Relaxed structures: BP

In BP, one P atom in 18 was replaced by Si or Ge. All runs used one cell of 36 atoms, in which the atoms and the lattice relaxed.

Si substituting for P in BP (P63mc), 1 in 18, relaxed in PBEsol (VASP):
{"group": "R3m", "cell": {"a": 9.542, "c": 15.873}, "sites": [["B", "3a", 0, 0, 0.2777], ["B", "3a", 0, 0, 0.6106], ["B", "3a", 0, 0, 0.9473], ["B", "9b", 0.1055, 0.5528, 0.4423], ["B", "9b", 0.1098, 0.5549, 0.778], ["B", "9b", 0.1106, 0.5553, 0.1108], ["B", "18c", 0.0003, 0.3329, 0.9438], ["P", "3a", 0, 0, 0.1533], ["P", "3a", 0, 0, 0.4864], ["P", "9b", 0.1101, 0.555, 0.3196], ["P", "9b", 0.1107, 0.5554, 0.9864], ["P", "9b", 0.1107, 0.2215, 0.9874], ["P", "18c", 0.0002, 0.3342, 0.4863], ["Si", "3a", 0, 0, 0.8206]]}

Ge substituting for P in BP (P63mc), 1 in 18, relaxed in PBEsol (VASP):
{"group": "R3m", "cell": {"a": 9.555, "c": 15.896}, "sites": [["B", "3a", 0, 0, 0.2777], ["B", "3a", 0, 0, 0.6108], ["B", "3a", 0, 0, 0.9497], ["B", "9b", 0.1017, 0.5508, 0.4415], ["B", "9b", 0.1096, 0.5548, 0.7783], ["B", "9b", 0.1105, 0.5553, 0.1107], ["B", "18c", 0.0004, 0.3343, 0.6103], ["Ge", "3a", 0, 0, 0.8211], ["P", "3a", 0, 0, 0.1534], ["P", "3a", 0, 0, 0.4864], ["P", "9b", 0.1095, 0.5547, 0.3192], ["P", "9b", 0.1107, 0.5554, 0.9863], ["P", "9b", 0.111, 0.222, 0.9878], ["P", "18c", 0.0008, 0.3336, 0.8196]]}
